Crystal record: Sr2Fe2OS2Cl2 (I4/mmm)

Sr2Fe2OS2Cl2 was built from Sr2Fe2OS2F2 (I4/mmm) by replacing F by Cl.

Method
The geometry is from r2SCAN (our DFT code, 500 eV cutoff) under symmetry constraints. Single-point runs followed with TM (VASP). Values from PBEsol (our DFT code) and the machine-learned potential MACE-MPA-0 follow a separate relaxation.

Computing times, on virtual CPUs of a shared AMD EPYC server
Method | k-points | One run
r2SCAN (our DFT code) | 7×7×7 | 83 s on 1 CPU
PBEsol (our DFT code) | 7×7×7 | 51 s on 1 CPU
r2SCAN+rVV10 (our DFT code) | 7×7×7 | 46 s on 1 CPU
TM (VASP) | 7×7×7 | not given
HSE06 (our DFT code) | 7×7×7 | 35 s on 16 CPUs
MACE-MPA-0 | n/a | under 1 s on 1 CPU
PBEsol+DMFT (w2dynamics) | 8×8×8 | not given
One run is the wall time to compute the 9-atom cell from scratch, at fixed geometry with those k-points, plus any analysis of its bands, orbitals and charges, which differs between methods. DMFT's k-points and times are for primitive cells, which can have fewer atoms, and one run covers its bands and all the iterations of its loop.

The formation energy's elemental references include the S8 molecule. TM is Tao and Mo's meta-GGA, which comes from an expansion of the density matrix. The density of states is a broadened average over interpolated bands, and can be 20% or more from the value at the Fermi level itself. Bulk Sr2Fe2OS2Cl2 was computed with parallel spins. At its relaxed geometry under PBEsol, the lower of two antiparallel starts ends within 15 meV per magnetic atom, so the true order is left open.

Structure
The crystal is tetragonal, I4/mmm (No. 139), with a = 4.236 Å, c = 19.418 Å. Its sites are O 2a (0, 0, 0); Cl 4d (0, 1/2, 1/4); S 4e (0, 0, 0.4167); Fe 4c (0, 1/2, 0); Sr 4e (0, 0, 0.1510).

Properties
Property | r2SCAN | PBEsol | MACE-MPA-0 | TM
Formation energy (eV/atom) | −1.724 | −1.429 | n/a | n/a
Spin moment per atom (μB) | 0.89 | 0.88 | n/a | 0.88
Volume per atom (Å³) | 19.36 | 18.50 | 20.77 | n/a
Bulk modulus (GPa) | n/a | 66 | 54 | n/a
Density of states at E_F (states/eV per atom) | 0.33 | 0.42 | n/a | 0.48
Shear modulus (GPa) | n/a | 18 | 15 | n/a
Highest phonon at Γ (cm⁻¹) | 354 | 355 | 285 | n/a

It has no band gap in r2SCAN, and the states at the Fermi level are mainly Fe d. Dynamical mean-field theory (PBEsol+DMFT in w2dynamics; U = 7.2 eV and J = 0.82 eV on Fe d; a static U of 4 eV on Cl p and 8 eV on O p and 3 eV on S p) describes the paramagnet at 600 K. Such results depend on U and J, and a gap is typically 0.6 eV off. The paramagnet is an insulator, whose states are 88% Fe d just below the gap and 66% just above. It has a gap of about 2.3 eV and unscreened d moments of up to 3.8 μB.

Stability
At 0 K, r2SCAN finds no imaginary vibration at the zone centre, though PBEsol finds it unstable, with imaginary vibration at the zone centre (down to 50i cm⁻¹).